Relaxed structures: CsGaS2

Films of CsGaS2 were cut with (001) or (100) faces. Each has the bulk's composition, and bare surfaces. The in-plane lattice was held at the bulk's, and all atoms relaxed.

The (100) surface of CsGaS2 (C2/c), 10.7 Å film, relaxed in PBE (GPAW):
24
Lattice="6.0065 0 0 0 12.3907 0 0 0 22.6721" pbc="T T F"
S 4.461 4.88 6.695
S 1.458 7.511 6.695
Ga 2.934 6.156 7.848
Ga 5.938 6.234 7.848
Cs 0.17 2.138 7.945
Cs 3.174 10.253 7.945
S 1.411 4.997 9.194
S 4.414 7.394 9.194
S 3.051 1.195 10.024
S 0.047 11.195 10.024
Ga 1.504 0.053 11.336
Cs 4.507 4.504 11.336
Cs 1.504 7.887 11.336
Ga 4.507 12.338 11.336
S 5.964 1.195 12.648
S 2.961 11.195 12.648
S 1.598 4.997 13.478
S 4.601 7.394 13.478
Cs 2.838 2.138 14.727
Cs 5.841 10.253 14.727
Ga 0.074 6.156 14.824
Ga 3.077 6.234 14.824
S 4.554 4.88 15.977
S 1.55 7.511 15.977
